Relaxed structures: V3Si

Biaxial strain was applied to V3Si in the (001) plane. Positive strain is tensile. The atoms and the rest of the lattice relaxed, so that the only stress is the imposed one.

V3Si (Pm-3n), +0.5% biaxial strain in the (001) plane, relaxed in PBEsol (VASP):
{"group": "P4_2/mmc", "cell": {"a": 4.675, "c": 4.621}, "sites": [["Si", "2c", 0, 0.5, 0], ["V", "2e", 0, 0, 0.25], ["V", "4k", 0.2533, 0.5, 0.5]]}

V3Si (Pm-3n), +0.5% biaxial strain in the (001) plane, relaxed in r2SCAN (our DFT code):
{"group": "P4_2/mmc", "cell": {"a": 4.701, "c": 4.639}, "sites": [["Si", "2c", 0, 0.5, 0], ["V", "2e", 0, 0, 0.25], ["V", "4k", 0.2542, 0.5, 0.5]]}

V3Si (Pm-3n), +1% biaxial strain in the (001) plane, relaxed in PBEsol (VASP):
{"group": "P4_2/mmc", "cell": {"a": 4.698, "c": 4.599}, "sites": [["Si", "2c", 0, 0.5, 0], ["V", "2e", 0, 0, 0.25], ["V", "4k", 0.255, 0.5, 0.5]]}

V3Si (Pm-3n), +1% biaxial strain in the (001) plane, relaxed in r2SCAN (our DFT code):
{"group": "P4_2/mmc", "cell": {"a": 4.725, "c": 4.616}, "sites": [["Si", "2c", 0, 0.5, 0], ["V", "2e", 0, 0, 0.25], ["V", "4k", 0.2559, 0.5, 0.5]]}

V3Si (Pm-3n), +1.5% biaxial strain in the (001) plane, relaxed in PBEsol (VASP):
{"group": "P4_2/mmc", "cell": {"a": 4.721, "c": 4.58}, "sites": [["Si", "2c", 0, 0.5, 0], ["V", "2e", 0, 0, 0.25], ["V", "4k", 0.2563, 0.5, 0.5]]}

V3Si (Pm-3n), +1.5% biaxial strain in the (001) plane, relaxed in r2SCAN (our DFT code):
{"group": "P4_2/mmc", "cell": {"a": 4.748, "c": 4.597}, "sites": [["Si", "2c", 0, 0.5, 0], ["V", "2e", 0, 0, 0.25], ["V", "4k", 0.2568, 0.5, 0.5]]}

V3Si (Pm-3n), +1.5% biaxial strain in the (001) plane, other dimensions held, relaxed in PBEsol (VASP):
{"group": "P4_2/mmc", "cell": {"a": 4.721, "c": 4.651}, "sites": [["Si", "2c", 0, 0.5, 0], ["V", "2e", 0, 0, 0.25], ["V", "4k", 0.2543, 0.5, 0.5]]}

V3Si (Pm-3n), +1.5% biaxial strain in the (001) plane, other dimensions held, relaxed in r2SCAN (our DFT code):
{"group": "P4_2/mmc", "cell": {"a": 4.748, "c": 4.678}, "sites": [["Si", "2c", 0, 0.5, 0], ["V", "2e", 0, 0, 0.25], ["V", "4k", 0.2543, 0.5, 0.5]]}
